Relaxed structures from a DFT study of C on Mo's site in MoSe2 (P63/mmc)

They can include metastable forms and reference structures, such as a clean host or a free molecule. Learned potentials proposed many of the starting structures, and made any amorphous part.

A periodic cell (CMo37Se76, atomic moments summing to 1.7 μB), relaxed in r2SCAN+rVV10:
114
Lattice="-11.5687 -8.5875 0 -13.2214 5.725 0 -6.6107 0 -13.0926" pbc="T T T"
Se -18.17 -4.696 -11.622
Se -24.801 -4.758 -11.477
Se -21.502 -4.795 -11.522
Se -14.771 -4.775 -11.53
Se -26.454 -1.901 -11.468
Se -23.115 -1.897 -11.495
Se -19.812 -1.854 -11.544
Se -16.487 -1.862 -11.532
Se -13.215 -1.892 -11.488
Se -9.912 -1.902 -11.463
Se -11.63 0.941 -11.493
Se -8.348 0.943 -11.463
Se -24.763 0.963 -11.486
Se -21.455 0.986 -11.472
Se -18.175 0.991 -11.47
Se -14.886 0.975 -11.48
Se -19.819 3.893 -11.393
Se -16.553 3.884 -11.435
Se -16.753 -7.462 -11.181
C -17.33 -5.823 -10.259
Mo -19.84 -3.779 -9.924
Mo -16.468 -3.795 -9.933
Mo -9.973 1.873 -9.861
Mo -14.807 -6.639 -9.753
Mo -26.431 -3.798 -9.796
Mo -23.124 -3.812 -9.843
Mo -13.198 -3.797 -9.828
Mo -18.153 -0.959 -9.844
Mo -11.587 -0.954 -9.816
Mo -8.309 -0.958 -9.758
Mo -24.768 -0.95 -9.831
Mo -21.449 -0.948 -9.84
Mo -14.873 -0.947 -9.827
Mo -23.13 1.901 -9.814
Mo -19.818 1.933 -9.792
Mo -16.52 1.926 -9.809
Mo -13.243 1.915 -9.817
Mo -18.142 4.803 -9.689
Se -18.194 -5.272 -8.619
Se -21.442 -4.785 -8.221
Se -11.558 -4.772 -8.163
Se -14.862 -4.727 -8.157
Se -16.531 -1.961 -8.189
Se -23.102 -1.906 -8.181
Se -19.787 -1.949 -8.191
Se -13.23 -1.899 -8.157
Se -21.469 0.947 -8.156
Se -18.164 0.944 -8.161
Se -14.88 0.95 -8.155
Se -11.589 0.956 -8.159
Se -13.19 3.826 -8.16
Se -26.378 -1.892 -8.137
Se -9.958 -1.937 -8.141
Se -8.358 0.901 -8.129
Se -19.847 3.837 -8.101
Se -16.475 3.803 -8.106
Se -16.357 -7.651 -8.005
Se -18.182 -6.677 -4.936
Se -14.876 -6.679 -4.934
Se -11.571 -6.682 -4.937
Se -23.139 -3.822 -4.939
Se -19.829 -3.824 -4.936
Se -16.533 -3.825 -4.933
Se -13.224 -3.821 -4.932
Se -9.916 -3.82 -4.937
Se -21.484 -0.96 -4.94
Se -18.179 -0.959 -4.937
Se -14.876 -0.957 -4.934
Se -11.572 -0.955 -4.936
Se -8.266 -0.954 -4.942
Se -4.96 -0.957 -4.938
Se -19.832 1.903 -4.938
Se -16.528 1.905 -4.934
Se -13.224 1.908 -4.935
Se -9.919 1.908 -4.938
Se -14.878 4.77 -4.934
Mo -13.225 -7.636 -3.275
Mo -21.486 -4.772 -3.276
Mo -18.181 -4.774 -3.269
Mo -14.877 -4.775 -3.272
Mo -11.567 -4.775 -3.278
Mo -8.262 -4.776 -3.28
Mo -23.137 -1.911 -3.283
Mo -19.833 -1.912 -3.278
Mo -16.528 -1.913 -3.276
Mo -13.222 -1.91 -3.275
Mo -9.916 -1.909 -3.281
Mo -6.613 -1.911 -3.28
Mo -18.179 0.95 -3.278
Mo -14.875 0.953 -3.275
Mo -11.57 0.955 -3.277
Mo -8.266 0.954 -3.28
Mo -4.96 0.952 -3.279
Mo -16.528 3.815 -3.276
Mo -13.223 3.817 -3.276
Se -14.878 -6.686 -1.613
Se -11.569 -6.686 -1.622
Se -23.139 -3.813 -1.617
Se -19.837 -3.818 -1.615
Se -16.528 -3.819 -1.613
Se -13.221 -3.821 -1.618
Se -9.912 -3.817 -1.624
Se -6.611 -3.82 -1.622
Se -21.489 -0.96 -1.619
Se -18.181 -0.96 -1.618
Se -14.876 -0.956 -1.617
Se -11.569 -0.954 -1.62
Se -8.265 -0.955 -1.623
Se -4.962 -0.956 -1.619
Se -16.528 1.906 -1.616
Se -13.223 1.911 -1.616
Se -9.918 1.908 -1.617
Se -6.613 1.904 -1.616
Se -14.876 4.769 -1.614

A periodic cell (CMo37Se76, charge -2), relaxed in r2SCAN+rVV10:
114
Lattice="-11.5687 -8.5875 0 -13.2214 5.725 0 -6.6107 0 -13.0926" pbc="T T T"
Se -18.161 -4.712 -11.642
Se -21.506 -4.793 -11.458
Se -14.809 -4.793 -11.46
Se -23.106 -1.899 -11.451
Se -19.819 -1.863 -11.508
Se -16.499 -1.871 -11.512
Se -14.861 0.967 -11.459
Se -24.774 -4.767 -11.433
Se -26.406 -1.913 -11.44
Se -13.198 -1.9 -11.446
Se -9.878 -1.873 -11.418
Se -11.556 0.95 -11.441
Se -24.76 0.965 -11.443
Se -21.463 0.983 -11.435
Se -18.166 0.987 -11.444
Se -19.811 3.865 -11.387
Se -16.521 3.857 -11.424
Se -19.706 -7.511 -11.214
Se -16.607 -7.512 -11.222
C -18.16 -6.395 -10.599
Mo -19.836 -3.795 -9.891
Mo -16.479 -3.796 -9.893
Mo -26.412 -3.811 -9.766
Mo -23.108 -3.805 -9.789
Mo -13.203 -3.811 -9.791
Mo -24.748 -0.955 -9.789
Mo -18.157 -0.958 -9.821
Mo -21.443 -0.946 -9.801
Mo -14.876 -0.949 -9.809
Mo -11.56 -0.947 -9.769
Mo -23.127 1.92 -9.778
Mo -19.812 1.929 -9.771
Mo -16.497 1.917 -9.79
Mo -13.218 1.894 -9.787
Mo -14.76 -6.652 -9.734
Mo -8.262 -0.977 -9.7
Mo -9.988 1.935 -9.732
Mo -18.137 4.749 -9.704
Se -18.159 -5.407 -8.811
Se -19.772 -1.955 -8.164
Se -16.54 -1.959 -8.168
Se -11.553 -4.767 -8.129
Se -21.423 -4.741 -8.136
Se -14.89 -4.743 -8.136
Se -26.365 -1.911 -8.095
Se -23.09 -1.896 -8.135
Se -13.229 -1.905 -8.137
Se -9.929 -1.92 -8.088
Se -18.155 0.943 -8.144
Se -14.87 0.94 -8.132
Se -11.598 0.945 -8.094
Se -21.46 0.953 -8.127
Se -19.806 3.825 -8.079
Se -16.471 3.799 -8.092
Se -13.182 3.811 -8.129
Se -16.374 -7.673 -8.03
Se -8.378 0.911 -8.019
Se -18.178 -6.68 -4.927
Se -14.876 -6.686 -4.929
Se -11.566 -6.684 -4.923
Se -23.14 -3.825 -4.92
Se -19.828 -3.826 -4.919
Se -16.533 -3.828 -4.923
Se -13.222 -3.824 -4.924
Se -9.914 -3.824 -4.922
Se -21.482 -0.965 -4.921
Se -18.18 -0.962 -4.922
Se -14.875 -0.959 -4.922
Se -11.569 -0.958 -4.926
Se -8.26 -0.959 -4.93
Se -4.959 -0.961 -4.927
Se -19.831 1.899 -4.923
Se -16.528 1.901 -4.919
Se -13.223 1.907 -4.918
Se -9.916 1.907 -4.927
Se -14.874 4.765 -4.92
Mo -13.223 -7.638 -3.265
Mo -21.486 -4.775 -3.258
Mo -18.18 -4.779 -3.254
Mo -14.876 -4.781 -3.264
Mo -11.568 -4.776 -3.262
Mo -8.26 -4.78 -3.262
Mo -23.135 -1.916 -3.263
Mo -19.831 -1.916 -3.259
Mo -16.526 -1.916 -3.262
Mo -13.222 -1.913 -3.264
Mo -9.913 -1.911 -3.267
Mo -6.61 -1.916 -3.261
Mo -18.179 0.947 -3.26
Mo -14.874 0.949 -3.259
Mo -8.263 0.949 -3.269
Mo -4.957 0.948 -3.267
Mo -11.568 0.952 -3.263
Mo -16.528 3.812 -3.26
Mo -13.222 3.814 -3.255
Se -14.874 -6.689 -1.602
Se -11.569 -6.687 -1.605
Se -23.137 -3.818 -1.594
Se -19.834 -3.823 -1.596
Se -16.524 -3.824 -1.6
Se -13.226 -3.822 -1.607
Se -9.913 -3.818 -1.608
Se -6.61 -3.824 -1.6
Se -21.486 -0.963 -1.598
Se -18.178 -0.962 -1.6
Se -14.874 -0.96 -1.602
Se -11.567 -0.958 -1.606
Se -8.263 -0.958 -1.606
Se -4.96 -0.959 -1.601
Se -16.526 1.904 -1.599
Se -13.221 1.905 -1.598
Se -9.914 1.901 -1.602
Se -6.61 1.898 -1.602
Se -14.877 4.771 -1.597

A periodic cell (CMo37Se76, charge -1, atomic moments summing to 0.8 μB), relaxed in r2SCAN+rVV10:
114
Lattice="-11.5687 -8.5875 0 -13.2214 5.725 0 -6.6107 0 -13.0926" pbc="T T T"
Se -18.164 -4.732 -11.663
Se -21.521 -4.785 -11.48
Se -14.796 -4.786 -11.484
Se -26.403 -1.917 -11.455
Se -23.107 -1.899 -11.462
Se -19.821 -1.887 -11.509
Se -16.505 -1.894 -11.516
Se -13.197 -1.899 -11.456
Se -11.564 0.948 -11.456
Se -24.756 0.962 -11.451
Se -18.177 0.976 -11.451
Se -14.868 0.959 -11.467
Se -24.78 -4.769 -11.443
Se -9.88 -1.871 -11.426
Se -21.453 0.981 -11.446
Se -19.812 3.888 -11.358
Se -16.524 3.855 -11.431
Se -16.583 -7.514 -11.267
Se -8.167 1.073 -11.262
C -18.162 -6.436 -10.65
Mo -19.851 -3.834 -9.898
Mo -16.469 -3.835 -9.903
Mo -14.756 -6.639 -9.762
Mo -26.417 -3.814 -9.776
Mo -23.113 -3.807 -9.798
Mo -13.2 -3.81 -9.802
Mo -24.751 -0.958 -9.799
Mo -21.445 -0.95 -9.811
Mo -18.161 -0.973 -9.828
Mo -14.878 -0.959 -9.821
Mo -11.562 -0.949 -9.778
Mo -23.119 1.914 -9.787
Mo -19.814 1.927 -9.769
Mo -16.507 1.91 -9.798
Mo -13.223 1.891 -9.797
Mo -9.995 1.947 -9.756
Mo -8.291 -0.959 -9.689
Mo -18.112 4.766 -9.693
Se -18.158 -5.471 -8.857
Se -19.779 -1.976 -8.181
Se -16.539 -1.982 -8.186
Se -16.374 -7.674 -8.06
Se -11.553 -4.771 -8.139
Se -21.437 -4.746 -8.138
Se -14.879 -4.748 -8.143
Se -26.369 -1.909 -8.107
Se -23.093 -1.897 -8.145
Se -13.233 -1.905 -8.145
Se -9.95 -1.936 -8.092
Se -21.462 0.945 -8.131
Se -18.155 0.93 -8.15
Se -14.876 0.931 -8.144
Se -11.602 0.95 -8.104
Se -8.374 0.913 -8.057
Se -19.811 3.827 -8.073
Se -16.459 3.781 -8.095
Se -13.188 3.808 -8.139
Se -18.178 -6.674 -4.928
Se -14.875 -6.679 -4.929
Se -11.566 -6.678 -4.926
Se -23.139 -3.817 -4.924
Se -19.828 -3.821 -4.923
Se -16.533 -3.821 -4.926
Se -13.222 -3.817 -4.928
Se -9.913 -3.818 -4.926
Se -21.481 -0.957 -4.926
Se -18.179 -0.956 -4.927
Se -14.875 -0.953 -4.926
Se -11.569 -0.952 -4.927
Se -8.262 -0.952 -4.93
Se -4.956 -0.953 -4.928
Se -19.829 1.906 -4.925
Se -16.527 1.908 -4.922
Se -13.223 1.913 -4.92
Se -9.916 1.912 -4.926
Se -14.874 4.772 -4.923
Mo -13.222 -7.631 -3.268
Mo -21.485 -4.769 -3.262
Mo -18.179 -4.772 -3.258
Mo -14.876 -4.772 -3.268
Mo -11.568 -4.77 -3.267
Mo -8.26 -4.773 -3.267
Mo -23.134 -1.908 -3.267
Mo -19.829 -1.909 -3.264
Mo -16.526 -1.909 -3.267
Mo -13.222 -1.907 -3.268
Mo -9.914 -1.905 -3.27
Mo -6.609 -1.908 -3.268
Mo -18.177 0.953 -3.265
Mo -14.873 0.955 -3.262
Mo -11.568 0.958 -3.265
Mo -8.262 0.956 -3.27
Mo -4.957 0.955 -3.269
Mo -16.526 3.818 -3.263
Mo -13.221 3.821 -3.26
Se -14.875 -6.681 -1.606
Se -11.568 -6.681 -1.611
Se -23.137 -3.811 -1.6
Se -19.834 -3.816 -1.601
Se -16.525 -3.816 -1.604
Se -13.226 -3.816 -1.613
Se -9.911 -3.813 -1.613
Se -6.609 -3.816 -1.607
Se -21.483 -0.956 -1.604
Se -18.177 -0.956 -1.605
Se -14.873 -0.955 -1.606
Se -11.569 -0.953 -1.609
Se -8.263 -0.952 -1.61
Se -4.96 -0.954 -1.606
Se -16.526 1.91 -1.603
Se -13.22 1.913 -1.602
Se -9.915 1.909 -1.605
Se -6.61 1.906 -1.605
Se -14.875 4.776 -1.602

A periodic cell (CMo37Se76, charge +1, atomic moments summing to 0.9 μB), relaxed in r2SCAN+rVV10:
114
Lattice="-11.5687 -8.5875 0 -13.2214 5.725 0 -6.6107 0 -13.0926" pbc="T T T"
Se -16.484 -7.701 -11.587
Se -14.909 -4.753 -11.614
Se -18.249 -4.64 -11.589
Se -26.431 -1.917 -11.583
Se -19.896 -1.841 -11.577
Se -16.55 -1.838 -11.581
Se -24.815 0.984 -11.55
Se -16.534 3.784 -11.576
Se -24.818 -4.779 -11.537
Se -21.522 -4.786 -11.532
Se -23.174 -1.891 -11.545
Se -13.225 -1.868 -11.528
Se -9.901 -1.828 -11.494
Se -21.539 0.987 -11.534
Se -18.217 0.979 -11.543
Se -14.881 0.962 -11.535
Se -11.524 0.982 -11.492
Se -19.897 3.848 -11.532
Se -19.202 -7.233 -10.739
Mo -14.899 -6.694 -9.988
Mo -16.581 -3.774 -9.987
Mo -26.483 -3.812 -9.9
Mo -23.182 -3.799 -9.883
Mo -13.268 -3.808 -9.91
Mo -19.928 -3.732 -9.917
Mo -24.831 -0.934 -9.892
Mo -21.532 -0.925 -9.881
Mo -18.223 -0.941 -9.901
Mo -14.906 -0.941 -9.879
Mo -23.182 1.939 -9.866
Mo -19.875 1.922 -9.879
Mo -16.546 1.911 -9.883
Mo -13.243 1.912 -9.859
Mo -18.19 4.702 -9.914
Mo -8.272 -0.963 -9.772
Mo -11.573 -0.921 -9.846
Mo -9.961 1.959 -9.771
C -18.413 -6.775 -8.94
Se -16.689 -7.616 -8.353
Se -18.278 -4.86 -8.352
Se -14.962 -4.784 -8.318
Se -26.525 -1.891 -8.255
Se -11.632 -4.758 -8.23
Se -21.54 -4.697 -8.197
Se -23.194 -1.884 -8.226
Se -19.87 -1.872 -8.22
Se -16.584 -1.933 -8.249
Se -13.261 -1.913 -8.226
Se -9.964 -1.917 -8.158
Se -21.531 0.969 -8.214
Se -18.211 0.953 -8.232
Se -14.911 0.955 -8.211
Se -11.629 0.969 -8.153
Se -19.828 3.79 -8.192
Se -16.546 3.819 -8.22
Se -13.27 3.838 -8.222
Se -8.348 0.942 -7.982
Se -18.176 -6.678 -4.953
Se -14.878 -6.681 -4.965
Se -11.566 -6.677 -4.964
Se -23.135 -3.816 -4.957
Se -19.83 -3.815 -4.959
Se -16.527 -3.818 -4.964
Se -13.224 -3.819 -4.962
Se -9.917 -3.817 -4.956
Se -21.486 -0.952 -4.96
Se -18.178 -0.952 -4.964
Se -14.874 -0.953 -4.965
Se -11.568 -0.955 -4.955
Se -8.261 -0.959 -4.95
Se -4.955 -0.953 -4.961
Se -19.833 1.907 -4.957
Se -16.526 1.911 -4.962
Se -13.22 1.91 -4.958
Se -14.87 4.77 -4.964
Se -9.919 1.911 -4.948
Mo -13.22 -7.632 -3.31
Mo -21.483 -4.768 -3.296
Mo -18.177 -4.769 -3.298
Mo -14.875 -4.774 -3.303
Mo -11.572 -4.771 -3.3
Mo -8.264 -4.771 -3.296
Mo -23.138 -1.907 -3.299
Mo -19.832 -1.906 -3.303
Mo -16.526 -1.908 -3.305
Mo -13.224 -1.91 -3.302
Mo -9.917 -1.91 -3.295
Mo -6.605 -1.908 -3.297
Mo -18.176 0.955 -3.302
Mo -14.874 0.956 -3.303
Mo -11.571 0.954 -3.295
Mo -8.26 0.954 -3.296
Mo -4.954 0.953 -3.298
Mo -16.523 3.82 -3.301
Mo -13.22 3.819 -3.299
Se -14.866 -6.682 -1.642
Se -11.574 -6.681 -1.642
Se -23.137 -3.813 -1.64
Se -19.83 -3.813 -1.642
Se -16.523 -3.816 -1.644
Se -13.225 -3.818 -1.644
Se -9.922 -3.817 -1.638
Se -6.607 -3.818 -1.643
Se -21.485 -0.958 -1.641
Se -18.177 -0.954 -1.647
Se -14.878 -0.952 -1.647
Se -11.572 -0.957 -1.641
Se -8.26 -0.955 -1.639
Se -4.952 -0.953 -1.639
Se -16.524 1.912 -1.643
Se -13.224 1.911 -1.64
Se -9.915 1.907 -1.64
Se -6.605 1.91 -1.639
Se -14.872 4.779 -1.643

A periodic cell (CMo37Se76, atomic moments summing to 1.7 μB), relaxed in r2SCAN+rVV10:
114
Lattice="-11.5687 -8.5875 0 -13.2214 5.725 0 -6.6107 0 -13.0926" pbc="T T T"
Se -16.471 -7.689 -11.576
Se -14.893 -4.746 -11.573
Se -18.234 -4.631 -11.577
Se -19.886 -1.832 -11.553
Se -16.519 3.793 -11.551
Se -24.808 -4.773 -11.508
Se -21.515 -4.792 -11.501
Se -26.436 -1.909 -11.549
Se -23.167 -1.888 -11.514
Se -13.227 -1.87 -11.495
Se -16.545 -1.85 -11.549
Se -9.907 -1.83 -11.471
Se -24.81 0.982 -11.515
Se -21.533 0.99 -11.507
Se -18.208 0.984 -11.518
Se -14.877 0.964 -11.509
Se -11.527 0.975 -11.471
Se -19.897 3.856 -11.504
Se -19.274 -7.275 -10.772
Mo -14.888 -6.664 -9.941
Mo -26.475 -3.809 -9.87
Mo -23.171 -3.796 -9.853
Mo -16.547 -3.78 -9.94
Mo -13.257 -3.804 -9.871
Mo -19.909 -3.726 -9.907
Mo -24.825 -0.938 -9.86
Mo -21.523 -0.921 -9.853
Mo -18.215 -0.936 -9.875
Mo -19.866 1.924 -9.855
Mo -16.54 1.917 -9.858
Mo -18.177 4.716 -9.903
Mo -14.904 -0.934 -9.85
Mo -11.577 -0.924 -9.817
Mo -23.178 1.942 -9.837
Mo -13.236 1.914 -9.834
Mo -8.288 -0.971 -9.74
Mo -9.975 1.946 -9.738
C -18.441 -6.79 -8.972
Se -16.706 -7.598 -8.364
Se -18.269 -4.881 -8.364
Se -14.938 -4.773 -8.259
Se -11.618 -4.759 -8.198
Se -21.518 -4.696 -8.179
Se -26.515 -1.89 -8.221
Se -23.181 -1.883 -8.195
Se -19.857 -1.874 -8.195
Se -16.576 -1.928 -8.219
Se -13.26 -1.907 -8.194
Se -21.519 0.974 -8.19
Se -18.204 0.96 -8.207
Se -14.906 0.966 -8.186
Se -19.817 3.802 -8.177
Se -16.544 3.829 -8.196
Se -13.259 3.842 -8.195
Se -9.969 -1.919 -8.125
Se -11.634 0.965 -8.121
Se -8.346 0.941 -7.966
Se -18.175 -6.677 -4.937
Se -14.878 -6.681 -4.948
Se -11.565 -6.677 -4.946
Se -23.137 -3.816 -4.942
Se -19.83 -3.817 -4.943
Se -16.528 -3.819 -4.946
Se -13.223 -3.819 -4.944
Se -9.917 -3.817 -4.94
Se -21.485 -0.954 -4.943
Se -18.178 -0.953 -4.947
Se -14.873 -0.953 -4.946
Se -11.57 -0.955 -4.938
Se -8.263 -0.96 -4.935
Se -4.957 -0.952 -4.944
Se -19.831 1.907 -4.943
Se -16.526 1.911 -4.944
Se -13.222 1.912 -4.94
Se -9.919 1.91 -4.935
Se -14.873 4.771 -4.946
Mo -13.22 -7.632 -3.292
Mo -21.484 -4.768 -3.281
Mo -18.177 -4.769 -3.281
Mo -14.874 -4.773 -3.286
Mo -11.569 -4.771 -3.282
Mo -8.262 -4.771 -3.284
Mo -23.136 -1.907 -3.282
Mo -19.83 -1.907 -3.286
Mo -16.525 -1.908 -3.288
Mo -13.223 -1.909 -3.283
Mo -9.917 -1.909 -3.279
Mo -6.606 -1.909 -3.283
Mo -18.177 0.955 -3.286
Mo -14.874 0.956 -3.285
Mo -11.571 0.955 -3.28
Mo -8.261 0.955 -3.282
Mo -4.955 0.954 -3.28
Mo -16.526 3.82 -3.284
Mo -13.221 3.82 -3.282
Se -14.866 -6.683 -1.625
Se -11.572 -6.681 -1.625
Se -23.137 -3.815 -1.623
Se -19.831 -3.814 -1.624
Se -16.523 -3.815 -1.626
Se -13.225 -3.819 -1.625
Se -9.918 -3.818 -1.622
Se -6.608 -3.818 -1.626
Se -21.483 -0.955 -1.625
Se -18.177 -0.954 -1.629
Se -14.876 -0.953 -1.627
Se -11.572 -0.954 -1.623
Se -8.261 -0.955 -1.624
Se -4.956 -0.954 -1.622
Se -16.526 1.911 -1.626
Se -13.223 1.912 -1.623
Se -9.915 1.907 -1.624
Se -6.608 1.909 -1.622
Se -14.875 4.779 -1.626

A periodic cell (CMo17Se36, atomic moments summing to 1.7 μB), relaxed in r2SCAN+rVV10:
54
Lattice="9.916 0 0 4.958 8.5875 0 0 0 13.0926" pbc="T T T"
Se 9.849 4.001 1.445
Se 1.68 0.906 1.615
Se 4.986 0.978 1.603
Se 3.236 3.807 1.572
Se 6.515 3.829 1.591
Se 8.217 6.699 1.608
Se 11.57 6.806 1.578
Se 4.919 6.74 1.653
Se 8.657 1.225 2.019
Mo 3.289 1.874 3.228
Mo 8.181 4.742 3.216
Mo 11.483 4.835 3.156
Mo 6.513 1.966 3.343
Mo 4.858 4.79 3.26
Mo 6.621 7.602 3.323
Mo 13.167 7.641 3.34
Mo 9.891 7.656 3.258
C 8.717 2.323 3.632
Se 9.9 3.534 4.633
Se 1.675 0.864 4.947
Se 3.172 3.803 4.858
Se 8.283 6.589 4.921
Se 11.483 6.656 4.941
Se 4.868 0.959 4.957
Se 8.178 0.998 5.017
Se 6.483 3.903 4.967
Se 4.915 6.687 4.956
Se 3.306 1.911 8.164
Se 6.607 1.913 8.163
Se 9.926 1.913 8.167
Se 4.953 4.772 8.165
Se 8.268 4.766 8.164
Se 11.564 4.77 8.165
Se 6.614 7.634 8.161
Se 9.915 7.636 8.165
Se 13.222 7.638 8.161
Mo 1.661 0.957 9.823
Mo 4.962 0.961 9.823
Mo 8.271 0.965 9.816
Mo 3.307 3.821 9.824
Mo 6.612 3.822 9.82
Mo 9.921 3.821 9.83
Mo 4.963 6.686 9.819
Mo 8.266 6.682 9.819
Mo 11.573 6.686 9.819
Se 3.306 1.907 11.485
Se 6.616 1.909 11.48
Se 9.919 1.905 11.482
Se 4.957 4.775 11.48
Se 8.258 4.772 11.477
Se 11.57 4.778 11.48
Se 6.612 7.634 11.479
Se 9.916 7.634 11.475
Se 13.224 7.643 11.474

A periodic cell (CMo37Se76, atomic moments summing to 1.7 μB), relaxed in r2SCAN+rVV10:
114
Lattice="-11.5687 -8.5875 0 -13.2214 5.725 0 -6.6107 0 -13.0926" pbc="T T T"
Se -18.276 -4.604 -11.645
Se -16.475 -7.671 -11.513
Se -24.83 -4.772 -11.493
Se -21.565 -4.774 -11.492
Se -14.915 -4.784 -11.547
Se -26.434 -1.923 -11.513
Se -23.177 -1.885 -11.488
Se -19.917 -1.866 -11.505
Se -16.581 -1.853 -11.542
Se -13.248 -1.876 -11.486
Se -24.82 0.988 -11.49
Se -21.537 0.996 -11.464
Se -18.242 0.982 -11.487
Se -14.904 0.962 -11.493
Se -11.561 0.986 -11.463
Se -16.554 3.803 -11.49
Se -9.93 -1.839 -11.449
Se -19.875 3.876 -11.425
Se -19.439 -7.381 -11.037
Mo -16.603 -3.794 -9.96
Mo -14.881 -6.708 -9.89
Mo -19.934 -3.788 -9.885
Mo -13.282 -3.807 -9.855
Mo -18.24 -0.948 -9.851
Mo -26.472 -3.824 -9.835
Mo -23.204 -3.795 -9.822
Mo -24.824 -0.934 -9.837
Mo -21.535 -0.931 -9.816
Mo -14.929 -0.948 -9.841
Mo -11.609 -0.915 -9.801
Mo -23.193 1.946 -9.804
Mo -19.877 1.93 -9.803
Mo -16.562 1.894 -9.832
Mo -13.265 1.915 -9.822
Mo -18.153 4.754 -9.788
Mo -8.323 -0.96 -9.719
Mo -10.013 1.963 -9.72
C -19.397 -6.309 -9.418
Se -18.228 -5.051 -8.464
Se -14.976 -4.788 -8.254
Se -16.5 -7.69 -8.177
Se -11.647 -4.755 -8.175
Se -16.604 -1.957 -8.213
Se -26.482 -1.9 -8.186
Se -23.197 -1.879 -8.164
Se -19.87 -1.918 -8.179
Se -13.292 -1.911 -8.181
Se -18.221 0.942 -8.169
Se -14.925 0.94 -8.171
Se -21.537 0.972 -8.15
Se -16.517 3.782 -8.157
Se -13.274 3.826 -8.162
Se -21.576 -4.673 -8.113
Se -10.001 -1.901 -8.1
Se -11.67 0.974 -8.114
Se -19.833 3.827 -8.123
Se -8.37 0.96 -8.039
Se -18.167 -6.68 -4.933
Se -14.868 -6.683 -4.944
Se -11.558 -6.676 -4.94
Se -23.133 -3.815 -4.934
Se -19.823 -3.822 -4.939
Se -16.525 -3.822 -4.943
Se -13.219 -3.819 -4.942
Se -9.91 -3.816 -4.937
Se -21.478 -0.957 -4.94
Se -18.172 -0.955 -4.943
Se -14.868 -0.952 -4.94
Se -11.565 -0.953 -4.935
Se -8.255 -0.952 -4.937
Se -4.944 -0.955 -4.939
Se -19.822 1.907 -4.94
Se -16.518 1.91 -4.936
Se -13.216 1.913 -4.931
Se -9.913 1.911 -4.93
Se -14.865 4.771 -4.935
Mo -13.211 -7.631 -3.284
Mo -21.479 -4.768 -3.276
Mo -18.171 -4.772 -3.276
Mo -14.869 -4.775 -3.284
Mo -11.563 -4.769 -3.279
Mo -8.254 -4.771 -3.283
Mo -23.128 -1.907 -3.277
Mo -19.823 -1.91 -3.283
Mo -16.519 -1.909 -3.284
Mo -13.218 -1.909 -3.281
Mo -9.91 -1.907 -3.28
Mo -6.598 -1.908 -3.281
Mo -18.169 0.953 -3.281
Mo -14.867 0.956 -3.276
Mo -11.564 0.956 -3.274
Mo -8.254 0.956 -3.277
Mo -4.945 0.952 -3.278
Mo -16.517 3.819 -3.275
Mo -13.213 3.821 -3.272
Se -14.86 -6.682 -1.62
Se -11.561 -6.679 -1.62
Se -23.13 -3.812 -1.614
Se -19.826 -3.816 -1.62
Se -16.517 -3.816 -1.623
Se -13.222 -3.82 -1.625
Se -9.908 -3.816 -1.622
Se -6.602 -3.818 -1.624
Se -21.474 -0.955 -1.621
Se -18.171 -0.956 -1.624
Se -14.869 -0.955 -1.621
Se -11.566 -0.957 -1.62
Se -8.254 -0.956 -1.624
Se -4.95 -0.956 -1.617
Se -16.519 1.909 -1.617
Se -13.216 1.911 -1.614
Se -9.909 1.908 -1.617
Se -6.6 1.906 -1.618
Se -14.867 4.78 -1.615

A periodic cell (CMo17Se36, charge -2), relaxed in r2SCAN+rVV10:
54
Lattice="9.916 0 0 4.958 8.5875 0 0 0 13.0926" pbc="T T T"
Se 9.973 3.884 1.512
Se 1.746 0.942 1.584
Se 5.06 0.959 1.595
Se 3.343 3.803 1.583
Se 6.574 3.832 1.579
Se 4.974 6.745 1.643
Se 8.29 6.74 1.57
Se 11.637 6.775 1.571
Se 8.595 1.109 1.957
C 9.083 2.777 2.905
Mo 3.393 1.885 3.234
Mo 8.29 4.821 3.165
Mo 11.614 4.838 3.188
Mo 6.616 1.929 3.33
Mo 4.952 4.798 3.252
Mo 6.669 7.602 3.281
Mo 9.956 7.629 3.255
Mo 13.218 7.638 3.351
Se 9.986 3.423 4.514
Se 1.744 0.913 4.905
Se 4.971 0.944 4.933
Se 3.302 3.804 4.875
Se 6.644 3.885 4.902
Se 8.335 6.627 4.909
Se 5.007 6.698 4.936
Se 11.564 6.649 4.956
Se 8.165 0.918 5.094
Se 3.311 1.898 8.124
Se 6.618 1.902 8.123
Se 9.93 1.9 8.131
Se 4.964 4.758 8.132
Se 8.273 4.759 8.141
Se 11.572 4.757 8.137
Se 6.622 7.623 8.128
Se 9.918 7.625 8.134
Se 13.23 7.626 8.123
Mo 1.672 0.944 9.791
Mo 8.276 0.949 9.782
Mo 4.969 0.955 9.792
Mo 3.318 3.806 9.796
Mo 6.62 3.808 9.797
Mo 9.928 3.809 9.802
Mo 4.973 6.672 9.794
Mo 8.272 6.675 9.799
Mo 11.583 6.676 9.789
Se 9.926 1.888 11.45
Se 13.23 7.63 11.447
Se 3.312 1.892 11.466
Se 6.624 1.894 11.456
Se 4.967 4.76 11.46
Se 8.267 4.76 11.457
Se 11.578 4.765 11.453
Se 6.617 7.628 11.461
Se 9.929 7.627 11.453
